Relaxed structures from a DFT study of interstitial K in Cu2O (Pn-3m)

They can include metastable forms and reference structures, such as a clean host or a free molecule. Learned potentials proposed many of the starting structures, and made any amorphous part.

A periodic cell (36 Cu, 1 K and 18 O atoms, charge +1), relaxed in r2SCAN:
55
Lattice="0 -4.2466 -8.4931 -8.4931 0 4.2466 -4.2466 8.4931 0" pbc="T T T"
Cu -4.299 4.242 -8.456
O -3.292 1.06 -7.595
Cu -2.227 0.009 -6.525
Cu -4.333 2.007 -6.412
Cu -4.224 -2.151 -6.272
Cu -6.282 4.163 -6.337
Cu -6.358 -0.113 -6.225
O -1.106 -0.99 -5.477
O -9.568 3.245 -5.305
O -5.306 3.025 -5.237
O -5.327 -1.207 -5.139
Cu -6.988 -2.085 -4.707
Cu -1.984 -2.313 -4.556
Cu -4.234 0.115 -4.433
Cu -8.098 3.915 -4.417
Cu -8.614 -0.058 -4.274
Cu -10.687 2.182 -4.308
Cu -4.221 4.208 -4.304
Cu -6.367 1.92 -4.193
O -3.075 1.122 -3.396
O -7.063 5.032 -3.354
O -7.435 -3.196 -3.207
O -7.548 0.941 -3.151
K -5.005 -2.491 -2.663
Cu -8.546 -2.097 -2.256
Cu -6.226 3.779 -2.273
Cu -4.175 1.993 -2.201
Cu -8.528 2.166 -2.176
Cu -2.112 0.21 -2.104
Cu -11.115 3.843 -2.124
Cu -6.352 6.204 -2.089
Cu -3.996 6.611 -2.017
Cu -6.482 0.121 -1.894
O -9.5 3.402 -1.215
O -5.258 2.88 -1
O -5.441 7.47 -1.002
O -5.303 -0.845 -0.899
Cu -10.527 2.277 -0.149
Cu -4.318 4.148 -0.075
Cu -8.593 0.003 -0.044
Cu -2.187 2.156 -0.043
Cu -4.173 0.092 0.138
Cu -6.462 2.014 0.075
Cu -8.463 4.192 0.096
Cu -10.663 6.639 0.113
Cu -6.385 6.477 0.33
O -11.775 5.449 0.948
O -7.611 1.039 1.127
O -3.063 1.106 1.182
O -7.418 5.22 1.219
Cu -8.716 2.192 2.032
Cu -10.726 4.373 1.985
Cu -6.456 0.051 2.18
Cu -8.535 6.338 2.174
O -9.755 3.284 3.083

A periodic cell (36 Cu, 1 K and 18 O atoms, charge -1), relaxed in r2SCAN:
55
Lattice="0 -4.2466 -8.4931 -8.4931 0 4.2466 -4.2466 8.4931 0" pbc="T T T"
O -3.322 1.309 -7.295
Cu -3.938 -2.187 -6.668
Cu -5.645 4.395 -6.488
Cu -2.232 0.107 -6.397
Cu -4.534 2.168 -6.143
O -5.123 -1.496 -5.482
O -1.074 -1.04 -5.517
O -5.895 2.979 -5.039
Cu -6.506 1.087 -4.903
Cu -10.816 1.998 -4.453
Cu -4.288 -0.198 -4.39
Cu -8.333 -3.986 -4.318
Cu -6.729 -1.2 -4.267
Cu -2.44 2.291 -4.25
Cu -1.966 -1.931 -4.171
Cu -8.732 0.215 -4.139
Cu -4.641 4.062 -4.106
K -9.019 4.627 -4.087
O -7.116 -2.927 -3.418
O -3.307 0.966 -3.275
Cu -6.541 2.601 -3.102
O -7.126 5.689 -2.861
O -7.912 1.266 -2.75
Cu -8.378 -1.95 -2.406
Cu -2.097 0.094 -2.156
Cu -4.207 2.097 -2.106
Cu -4.291 6.486 -2.129
Cu -6.561 0.125 -2.047
Cu -4.051 -1.823 -1.869
Cu -11.683 4.312 -1.868
Cu -8.987 2.319 -1.758
Cu -6.157 4.548 -1.816
O -5.434 -0.965 -1.004
O -5.193 3.187 -0.954
O -10.07 3.598 -1.019
O -5.24 7.628 -0.991
Cu -2.006 2.109 -0.16
Cu -8.586 0.014 -0.082
Cu -8.679 4.374 -0.068
Cu -10.813 6.357 -0.09
Cu -4.172 -0.02 0.002
Cu -6.31 2.029 -0.016
Cu -6.272 6.442 0.024
Cu -4.21 4.334 0.123
O -2.85 0.883 0.936
O -7.257 5.107 0.882
O -7.498 1.044 1.021
O -11.944 5.287 0.951
Cu -6.509 -0.295 1.844
Cu -6.213 3.792 1.816
Cu -8.488 6.063 1.917
Cu -8.546 2.188 2.048
Cu -10.796 4.277 2.002
O -9.709 7.064 2.833
O -9.597 3.346 3.054

A periodic cell (36 Cu, 1 K and 18 O atoms, charge +1), relaxed in HSE06:
55
Lattice="0 -4.2466 -8.4931 -8.4931 0 4.2466 -4.2466 8.4931 0" pbc="T T T"
O -3.287 1.07 -7.57
Cu -2.198 0.045 -6.509
Cu -4.302 2.037 -6.401
Cu -4.228 -2.159 -6.296
Cu -6.329 -0.095 -6.272
Cu -6.295 4.171 -6.343
O -1.094 -0.969 -5.464
O -5.287 3.062 -5.261
O -9.585 3.2 -5.334
O -5.302 -1.167 -5.182
Cu -1.999 -2.276 -4.556
Cu -6.891 -2.088 -4.641
Cu -8.212 3.988 -4.421
Cu -8.595 -0.015 -4.286
Cu -4.199 0.053 -4.344
Cu -10.672 2.147 -4.304
Cu -4.228 4.218 -4.276
Cu -6.364 1.968 -4.237
O -7.059 5.008 -3.395
O -3.097 1.136 -3.348
O -7.508 -3.212 -3.226
O -7.518 0.985 -3.19
K -5.002 -2.459 -2.643
Cu -6.225 3.808 -2.251
Cu -8.531 -2.082 -2.221
Cu -4.185 2.02 -2.163
Cu -8.526 2.145 -2.179
Cu -2.12 0.19 -2.109
Cu -11.025 3.933 -2.128
Cu -6.445 6.217 -2.119
Cu -6.464 0.121 -1.967
Cu -4.057 6.543 -2.035
O -9.503 3.341 -1.185
O -5.273 2.909 -0.979
O -5.464 7.426 -1.029
O -5.351 -0.844 -0.904
Cu -10.531 2.239 -0.122
Cu -8.596 0.021 -0.028
Cu -0.122 -0.002 0.01
Cu -2.172 2.16 -0.012
Cu -8.456 4.237 0.031
Cu -4.312 4.152 -0.047
Cu -4.212 0.091 0.123
Cu -6.448 2.007 0.095
Cu -10.661 6.571 0.081
Cu -6.394 6.432 0.293
O -11.741 5.41 0.982
O -7.599 1.034 1.142
O -3.083 1.083 1.162
O -7.426 5.208 1.197
Cu -10.711 4.334 2.032
Cu -8.676 2.174 2.073
Cu -8.54 6.314 2.15
Cu -6.444 0.028 2.161
O -9.71 3.259 3.114

A periodic cell (36 Cu, 1 K and 18 O atoms, net moment 1 μB), relaxed in HSE06:
55
Lattice="0 -4.2466 -8.4931 -8.4931 0 4.2466 -4.2466 8.4931 0" pbc="T T T"
Cu -4.282 4.233 -8.462
O -3.312 1.05 -7.594
Cu -2.222 0.037 -6.527
Cu -4.322 1.994 -6.391
Cu -4.213 -2.171 -6.284
Cu -6.282 4.168 -6.332
Cu -6.318 -0.122 -6.241
O -1.119 -0.959 -5.47
O -9.574 3.221 -5.328
O -5.29 -1.199 -5.154
O -5.302 3.025 -5.242
Cu -6.961 -2.085 -4.685
Cu -2.01 -2.268 -4.543
Cu -8.153 3.954 -4.417
Cu -8.625 -0.024 -4.297
Cu -4.185 0.044 -4.348
Cu -10.687 2.164 -4.305
Cu -4.237 4.207 -4.289
Cu -6.377 1.93 -4.212
O -3.071 1.154 -3.389
O -7.047 5.017 -3.368
O -7.464 -3.169 -3.178
O -7.543 0.942 -3.171
K -5.005 -2.51 -2.646
Cu -8.524 -2.056 -2.205
Cu -4.173 2.001 -2.191
Cu -8.518 2.154 -2.184
Cu -6.231 3.789 -2.244
Cu -2.129 0.206 -2.108
Cu -11.096 3.844 -2.132
Cu -6.425 6.223 -2.082
Cu -6.458 0.092 -1.96
Cu -4.018 6.609 -2.007
O -9.469 3.388 -1.208
O -5.265 2.864 -0.996
O -5.479 7.467 -0.988
O -5.316 -0.855 -0.911
Cu -10.51 2.283 -0.147
Cu -4.323 4.122 -0.066
Cu -8.605 0.026 -0.043
Cu -2.178 2.175 -0.034
Cu -8.418 4.244 0.033
Cu -4.176 0.085 0.118
Cu -6.456 1.994 0.082
Cu -10.663 6.59 0.072
Cu -6.409 6.456 0.332
O -11.787 5.447 0.948
O -7.619 1.046 1.129
O -3.058 1.093 1.161
O -7.415 5.195 1.24
Cu -8.704 2.21 2.032
Cu -10.755 4.373 2
Cu -6.448 0.048 2.163
Cu -8.529 6.325 2.168
O -9.749 3.292 3.074

A periodic cell (36 Cu, 1 K and 18 O atoms, charge -1), relaxed in HSE06:
55
Lattice="0 -4.2466 -8.4931 -8.4931 0 4.2466 -4.2466 8.4931 0" pbc="T T T"
O -3.256 1.214 -7.366
Cu -3.929 -2.331 -6.726
Cu -2.188 0.051 -6.404
Cu -6.309 4.101 -6.424
Cu -4.386 2.14 -6.229
O -5.083 -1.576 -5.584
O -1.104 -1.092 -5.441
O -5.617 3.013 -5.102
Cu -6.253 0.993 -4.748
Cu -4.212 -0.377 -4.403
Cu -10.759 2.035 -4.445
Cu -8.372 -4.096 -4.3
Cu -6.705 -1.281 -4.208
Cu -4.492 4.187 -4.211
K -9.095 4.717 -4.212
Cu -2.03 -2.018 -4.141
Cu -8.622 0.299 -4.117
Cu -2.456 2.139 -4.048
Cu -6.777 2.855 -3.479
O -7.256 -3.006 -3.355
O -3.41 0.836 -3.2
O -7.975 1.564 -2.768
O -7.239 5.624 -2.841
Cu -8.425 -1.994 -2.309
Cu -6.599 0.226 -2.226
Cu -2.155 0.021 -2.12
Cu -4.379 2.01 -2.139
Cu -4.294 6.455 -2.137
Cu -4.212 -1.882 -1.903
Cu -11.003 4.465 -1.902
Cu -6.239 4.507 -1.82
Cu -9.028 2.481 -1.673
O -5.513 -0.89 -1.057
O -5.254 3.174 -1.004
O -5.249 7.572 -1.021
O -10.065 3.525 -0.616
Cu -1.945 2.187 -0.191
Cu -8.61 0.022 -0.092
Cu -4.226 -0.002 -0.082
Cu -6.413 2.076 -0.061
Cu -10.803 6.44 -0.071
Cu -4.187 4.276 0.042
Cu -6.239 6.426 0.038
Cu -8.586 4.368 0.118
O -2.827 0.883 0.752
O -7.556 1.079 0.996
O -7.189 5.182 1.013
O -11.877 5.328 0.966
Cu -6.515 -0.198 1.831
Cu -6.161 3.811 1.841
Cu -8.42 6.181 1.986
Cu -8.526 2.239 2.06
Cu -10.753 4.332 2.054
O -9.735 7.131 2.799
O -9.525 3.424 3.08

A periodic cell (36 Cu, 1 K and 18 O atoms, charge +1), relaxed in DD-RSH-CAM:
55
Lattice="0 -4.2466 -8.4931 -8.4931 0 4.2466 -4.2466 8.4931 0" pbc="T T T"
O -3.267 1.06 -7.542
Cu -2.17 0.043 -6.486
Cu -4.284 2.054 -6.406
Cu -6.311 4.18 -6.365
Cu -4.231 -2.159 -6.308
Cu -6.316 -0.084 -6.286
O -1.063 -0.977 -5.454
O -5.269 3.102 -5.296
O -9.6 3.171 -5.35
O -5.278 -1.143 -5.196
Cu -1.998 -2.275 -4.567
Cu -6.839 -2.092 -4.633
Cu -8.266 4.019 -4.437
Cu -8.567 0 -4.275
Cu -4.184 0.047 -4.317
Cu -6.348 2.014 -4.273
Cu -10.667 2.127 -4.299
Cu -4.222 4.224 -4.266
O -7.086 5.014 -3.425
O -3.113 1.144 -3.312
O -7.512 -3.218 -3.246
O -7.492 1.038 -3.216
K -4.989 -2.435 -2.635
Cu -6.241 3.84 -2.262
Cu -8.514 -2.088 -2.222
Cu -8.522 2.152 -2.182
Cu -2.122 0.19 -2.098
Cu -4.199 2.045 -2.142
Cu -10.984 3.976 -2.131
Cu -6.495 6.238 -2.143
Cu -6.475 0.138 -1.994
Cu -4.091 6.49 -2.033
O -9.518 3.312 -1.168
O -5.289 2.956 -0.98
O -5.466 7.409 -1.042
O -5.416 -0.851 -0.905
Cu -10.541 2.219 -0.1
Cu -8.586 0.025 -0.015
Cu -0.144 0 -0.001
Cu -2.174 2.143 0.011
Cu -8.462 4.234 0.015
Cu -4.303 4.16 -0.028
Cu -4.263 0.077 0.104
Cu -6.444 2.024 0.094
Cu -10.684 6.533 0.087
Cu -6.39 6.404 0.269
O -11.716 5.363 1.027
O -7.586 1.041 1.146
O -3.126 1.057 1.138
O -7.428 5.196 1.181
Cu -8.657 2.158 2.1
Cu -10.681 4.293 2.077
Cu -8.543 6.293 2.14
Cu -6.45 0.009 2.153
O -9.672 3.23 3.163

A periodic cell (36 Cu, 1 K and 18 O atoms, net moment 1 μB), relaxed in DD-RSH-CAM:
55
Lattice="0 -4.2466 -8.4931 -8.4931 0 4.2466 -4.2466 8.4931 0" pbc="T T T"
O -3.291 1.05 -7.561
Cu -2.192 0.043 -6.501
Cu -4.311 2.008 -6.388
Cu -6.297 4.174 -6.353
Cu -4.209 -2.163 -6.297
Cu -6.291 -0.122 -6.251
O -1.099 -0.963 -5.452
O -5.306 3.043 -5.27
O -9.595 3.195 -5.342
O -5.249 -1.17 -5.157
Cu -6.923 -2.08 -4.68
Cu -2.017 -2.26 -4.544
Cu -8.216 3.99 -4.431
Cu -8.611 -0.008 -4.29
Cu -4.151 0.039 -4.314
Cu -10.692 2.157 -4.297
Cu -4.25 4.206 -4.292
Cu -6.373 1.95 -4.237
O -3.072 1.183 -3.367
O -7.067 5.012 -3.395
O -7.48 -3.159 -3.185
O -7.52 0.972 -3.18
K -5.036 -2.528 -2.657
Cu -8.512 -2.05 -2.198
Cu -4.174 2.032 -2.18
Cu -8.505 2.153 -2.175
Cu -6.236 3.819 -2.247
Cu -2.14 0.209 -2.105
Cu -11.086 3.854 -2.14
Cu -6.465 6.234 -2.101
Cu -6.442 0.097 -1.987
Cu -4.021 6.583 -1.996
O -9.456 3.379 -1.198
O -5.266 2.904 -0.998
O -5.519 7.452 -0.999
O -5.342 -0.877 -0.92
Cu -10.492 2.272 -0.143
Cu -8.601 0.039 -0.033
Cu -0.079 0.003 0.02
Cu -2.17 2.165 -0.015
Cu -4.316 4.133 -0.037
Cu -8.415 4.253 0.026
Cu -4.218 0.075 0.105
Cu -6.434 2.01 0.084
Cu -10.671 6.54 0.055
Cu -6.422 6.431 0.324
O -11.776 5.403 0.956
O -7.598 1.055 1.126
O -3.093 1.073 1.14
O -7.421 5.176 1.254
Cu -10.741 4.336 2.014
Cu -8.673 2.199 2.055
Cu -6.452 0.039 2.16
Cu -8.549 6.295 2.167
O -9.721 3.267 3.095

A periodic cell (36 Cu, 1 K and 18 O atoms, charge -1), relaxed in DD-RSH-CAM:
55
Lattice="0 -4.2466 -8.4931 -8.4931 0 4.2466 -4.2466 8.4931 0" pbc="T T T"
O -3.237 1.178 -7.363
Cu -3.979 -2.314 -6.681
Cu -2.179 0.033 -6.387
Cu -6.336 4.113 -6.407
Cu -4.362 2.125 -6.246
O -5.105 -1.512 -5.548
O -1.104 -1.099 -5.416
O -5.553 3.039 -5.133
Cu -6.323 1.04 -4.762
Cu -4.231 -0.318 -4.366
Cu -10.761 2.049 -4.418
Cu -8.381 -4.113 -4.274
Cu -6.74 -1.306 -4.223
Cu -8.692 0.281 -4.162
Cu -4.444 4.209 -4.235
K -9.12 4.749 -4.218
Cu -2.043 -2.027 -4.134
Cu -2.396 2.122 -4.08
Cu -6.727 2.96 -3.49
O -7.282 -3.029 -3.305
O -3.373 0.874 -3.182
O -7.876 1.506 -2.904
O -7.25 5.607 -2.843
Cu -8.453 -2.043 -2.265
Cu -6.603 0.222 -2.178
Cu -2.144 0.018 -2.107
Cu -4.336 2.049 -2.125
Cu -4.283 6.452 -2.133
Cu -4.22 -1.891 -1.921
Cu -10.936 4.424 -1.908
Cu -8.917 2.426 -1.79
Cu -6.246 4.527 -1.789
O -5.514 -0.904 -1.072
O -5.256 3.188 -0.999
O -5.242 7.561 -1.015
O -9.958 3.433 -0.7
Cu -1.996 2.145 -0.173
Cu -8.605 0.023 -0.089
Cu -4.256 -0.006 -0.08
Cu -6.415 2.091 -0.066
Cu -10.78 6.435 -0.06
Cu -6.259 6.442 0.046
Cu -8.573 4.349 0.104
Cu -4.189 4.266 0.053
O -2.902 0.889 0.792
O -7.556 1.093 0.981
O -7.232 5.219 1.02
O -11.853 5.335 0.974
Cu -6.526 -0.166 1.846
Cu -6.195 3.835 1.834
Cu -10.75 4.313 2.045
Cu -8.465 6.211 1.984
Cu -8.541 2.22 2.061
O -9.766 7.158 2.819
O -9.572 3.364 3.085

A periodic cell (36 Cu and 18 O atoms), relaxed in DD-RSH-CAM:
54
Lattice="0 -4.2466 -8.4931 -8.4931 0 4.2466 -4.2466 8.4931 0" pbc="T T T"
Cu -4.255 4.236 -8.483
O -3.201 1.065 -7.444
Cu -4.233 -2.148 -6.356
Cu -2.137 0.005 -6.384
Cu -4.247 2.118 -6.361
Cu -6.36 -0.024 -6.347
Cu -6.358 4.229 -6.347
O -5.289 -1.087 -5.292
O -1.073 -1.053 -5.322
O -9.55 3.179 -5.306
O -5.298 3.169 -5.281
Cu -10.624 2.12 -4.255
Cu -6.364 -2.138 -4.234
Cu -2.108 -2.124 -4.247
Cu -8.502 -0.011 -4.24
Cu -4.226 -0.01 -4.244
Cu -6.36 2.1 -4.226
Cu -8.472 4.23 -4.243
Cu -4.239 4.251 -4.236
O -7.437 -3.19 -3.176
O -7.425 1.032 -3.173
O -3.166 1.066 -3.192
O -7.394 5.28 -3.178
Cu -8.499 -2.121 -2.123
Cu -6.349 -0.024 -2.122
Cu -2.124 -0.008 -2.124
Cu -8.478 2.109 -2.119
Cu -4.24 2.101 -2.117
Cu -10.607 4.247 -2.127
Cu -6.35 4.212 -2.109
Cu -8.458 6.345 -2.127
Cu -4.263 6.373 -2.122
O -5.274 -1.083 -1.072
O -9.534 3.19 -1.075
O -5.313 3.14 -1.042
O -5.325 7.42 -1.049
Cu -8.51 -0.003 0.004
Cu -4.221 -0.021 0.002
Cu -10.601 2.13 -0.009
Cu -6.384 2.093 0.023
Cu -2.132 2.117 0.009
Cu -8.479 4.238 0.009
Cu -4.257 4.224 0.005
Cu -6.374 6.345 0.011
Cu -10.601 6.373 -0.006
O -7.456 1.047 1.088
O -3.171 1.038 1.077
O -11.68 5.336 1.061
O -7.422 5.287 1.088
Cu -6.38 -0.011 2.136
Cu -8.516 2.122 2.139
Cu -10.632 4.263 2.125
Cu -8.487 6.358 2.135
O -9.581 3.192 3.187
